Crystal record: BaCoMn2O6 (C2/m)

The starting structure is that of BaMn3O6 (C2/m), with the Mn on one of its sites replaced by Co.

Method
VASP relaxed the atoms and the lattice in PBE+U, with PBE PAW potentials (O, Mn_pv, Co, Ba_sv_GW), a 520 eV cutoff, Gaussian smearing of 0.05 eV, U = 3.9 eV on Mn d, U = 3.32 eV on Co d and 6×4×6 k-points along the computed cell's own vectors. r2SCAN was run once at that geometry, with no U, from the same starting spins. The spins are collinear and spin–orbit coupling is left out, so no moment has an orbital part. An atom's moment is the part within a sphere round it, so the atoms' moments needn't add up to the cell's. In a test, such moments on V to Ni lay typically 0.2 to 0.4 μB from measured ordered moments. In a test, a search of spin orders like the one below ended with antiparallel spins for three in four known antiferromagnets, and with parallel ones for seven in eight ferromagnets.

Computing times, on virtual CPUs of a shared server
Method | k-points | Work | Runs | Total CPU time
PBE+U (VASP) | 6×4×6 | 1 cell of 20 atoms, relaxed | 18 | 44 h
r2SCAN (VASP) | 6×4×6 | 1 cell of 20 atoms, fixed geometry | 1 | 10 h
A total includes any relaxation, mostly from another method's geometry, and further runs for band edges, spin states, other properties or references, whose cells and meshes can differ.

A machine-learned potential finds that the relaxed structure, once disturbed, distorts and gains about 5 meV per atom or more. In a metal, r2SCAN tends to overstate moments. The PBE+U formation energy is against the pure elements, each relaxed by the same method but with no U on Mn or Co. It includes the fitted corrections of Wang et al. (2021) that the Materials Project uses: −0.687 eV for each O, −1.668 eV for each Mn and −1.638 eV for each Co. In a test on known compounds, such values lay typically 0.05 eV per atom from measured enthalpies, and over 0.18 in one case of ten. It doesn't show whether the crystal is stable against other compounds.

Structure
The crystal is monoclinic (C2/m). Its 20-atom cell in JSON:
{"lattice_angstrom": [[0.0, 3.9757, 0.0], [-0.7953, 0.0, 5.7149], [10.3665, -1.9878, -0.0175]], "species": ["O", "O", "O", "O", "O", "O", "O", "O", "O", "O", "O", "O", "Mn", "Mn", "Mn", "Mn", "Co", "Co", "Ba", "Ba"], "fractional": [[0.5, 0.0, 0.0], [0.5, 0.5, 0.0], [0.6404, 0.59, 0.2807], [0.3596, 0.41, 0.7193], [0.6409, 0.0535, 0.2819], [0.3591, 0.9465, 0.7181], [0.0612, 0.7815, 0.1225], [0.9388, 0.2185, 0.8775], [0.2267, 0.356, 0.4534], [0.7733, 0.644, 0.5466], [0.7743, 0.1267, 0.5485], [0.2257, 0.8733, 0.4515], [0.5657, 0.7833, 0.1314], [0.4343, 0.2167, 0.8686], [0.7068, 0.8533, 0.4136], [0.2932, 0.1467, 0.5864], [0.2942, 0.6468, 0.5884], [0.7058, 0.3532, 0.4116], [0.0703, 0.2854, 0.1405], [0.9297, 0.7146, 0.8595]]}

Spin moments in μB, in the same order of atoms:
PBE+U: −0.10 −0.10 −0.07 −0.07 −0.08 −0.08 −0.17 −0.17 −0.07 −0.07 −0.12 −0.12 3.60 3.60 3.45 3.45 2.45 2.45 0.00 0.00
r2SCAN: 0.02 0.02 0.02 0.02 0.01 0.01 0.01 0.01 0.03 0.03 −0.03 −0.03 3.24 3.24 3.12 3.12 2.39 2.39 0.00 0.00

Results
Net spin moment of the 20-atom cell: PBE+U gives 18.00 μB, r2SCAN gives 18.00 μB
Formation energy: PBE+U gives −2.027 eV/atom
Volume: PBE+U gives 11.77 Å³ per atom

In PBE+U the state given has parallel spins, and no gap or one of under 0.1 eV. Its spins started with sizes of 5 μB on Mn and 4 μB on Co. The crystal was first relaxed from a start with parallel spins, and two other patterns of signs were then tried at that geometry. The first state is the one given. The nearest other had antiparallel spins that cancel, and lay 32 meV per atom of Co or Mn above it. An order that wasn't tried may lie lower. The same was done from low starting moments on Co, which ended 10 meV per atom higher, with up to 0.1 μB on Co. The relaxation kept the symmetry of the atoms and their starting spins. Any distortions of under 0.02 Å were then averaged out.